Computed properties of Ag4Si2SeSTe4 (Cm)

This crystal was modelled from Ag2SiSeTe2 (Cmc21) by replacing 50% of the Se by S in an ordered pattern.

Method
HSE06: hybrid DFT (VASP), gave the structure
r2SCAN: meta-GGA DFT (VASP), relaxed for itself
PET-MAD-S 1.6: machine-learned potential, relaxed for itself

Computing times, on virtual CPUs of a shared AMD EPYC server
Method | k-points | One run
HSE06 (VASP) | 3×3×3 | 12 min on 16 CPUs
r2SCAN (VASP) | 4×4×4 | 3.3 min on 4 CPUs
LAK (VASP) | 4×4×4 | 6.9 min on 2 CPUs
mBEEF (VASP) | 4×4×4 | 5.8 min on 2 CPUs
B3LYP (VASP) | 2×2×2 | 2.7 min on 8 CPUs
PET-MAD-S 1.6 | n/a | under 1 s on 1 CPU
One run is the wall time to compute the 12-atom cell from scratch, at fixed geometry with those k-points, plus any analysis of its bands, orbitals and charges, which differs between methods. Semilocal runs correct the energies, forces and stresses of HSE06 (VASP) for a coarse k-mesh, and a single run's time leaves them out.

Spin-orbit coupling is left out of the properties listed below, though the crystal holds Te. The formation energy's elemental references include the S8 molecule. The HSE06 k-mesh is coarse, which can put its gap about 0.05 eV off.

Properties
Property | Method and value
Band gap (eV) | HSE06 gives 1.26, r2SCAN gives 0.71
Formation energy (eV/atom) | HSE06 gives −0.217, r2SCAN gives −0.167, PET-MAD-S 1.6 gives −0.172
Volume per atom (Å³) | HSE06 gives 27.83, r2SCAN gives 27.60, PET-MAD-S 1.6 gives 27.51
Bulk modulus (GPa) | PET-MAD-S 1.6 gives 42

In HSE06 the gap is indirect. PBEsol in the program VASP disagrees on the band gap, giving 0.28 eV. Local-orbital LDA in the program SIESTA disagrees on the band gap, giving 0.36 eV.

Stability
At 0 K, PET-MAD-S 1.6 finds no imaginary vibration in a supercell of 24 atoms.

Structure
data_Ag4Si2SeSTe4
_symmetry_space_group_name_H-M 'Cm'
_symmetry_Int_Tables_number 8
_cell_length_a 7.489
_cell_length_b 13.219
_cell_length_c 6.747
_cell_angle_alpha 90
_cell_angle_beta 91.14
_cell_angle_gamma 90
loop_
_atom_site_label
_atom_site_fract_x
_atom_site_fract_y
_atom_site_fract_z
Si1 0.642 0 0.5003
Si2 0.3633 0 0.0168
S1 0.6305 0 0.1609
Se1 0.3634 0 0.6539
Ag1 0.3403 0.3601 0.0099
Ag2 0.1559 0.1504 0.5026
Te1 0.2991 0.3442 0.6021
Te2 0.2051 0.1576 0.0982